K2TaBiS6 (P4/mmm)

K2TaBiS6 was modelled from K2TaNbO6 (P4/mmm; itself made from KTaO3 by substitution) by replacing O by S, then replacing Nb by Bi.

How was it computed?
Structure relaxed by LDA in the program VASP. Relaxed separately: the machine-learned potential SevenNet-0.

Computing times, on virtual CPUs of a shared server
Method | k-points | One run
LDA (VASP) | 6×6×3 | 3.1 min on 1 CPU
SevenNet-0 | n/a | under 1 s on 1 CPU
One run is the wall time to compute the 10-atom cell from scratch, at fixed geometry with those k-points, plus any analysis of its bands, orbitals and charges, which differs between methods.

A machine-learned potential finds that this structure, once disturbed, distorts and gains at least 190 meV per atom. The density of states is a broadened average over interpolated bands, and can be 20% or more from the value at the Fermi level itself. The formation energy's elemental references include the S8 molecule.

Where are the atoms?
{"space_group": "P4/mmm (No. 123)", "abc_angstrom": [4.976, 4.976, 10.106], "angles": [90, 90, 90], "sites": [["S", "2f", 0, 0.5, 0], ["S", "2g", 0, 0, 0.2309], ["S", "2e", 0, 0.5, 0.5], ["K", "2h", 0.5, 0.5, 0.2516], ["Bi", "1b", 0, 0, 0.5], ["Ta", "1a", 0, 0, 0]]}

What is known of its stability?
At 0 K, SevenNet-0 finds it unstable, with imaginary vibration at the zone centre (down to 253i cm⁻¹).

What does the calculation predict?
Property | LDA | SevenNet-0
Formation energy (eV/atom) | −0.670 | −0.613
Volume per atom (Å³) | 25.02 | 26.73
Bulk modulus (GPa) | n/a | 40
Density of states at E_F (states/eV per atom) | 0.50 | n/a

It has no band gap in LDA, and the states at the Fermi level are mainly S p.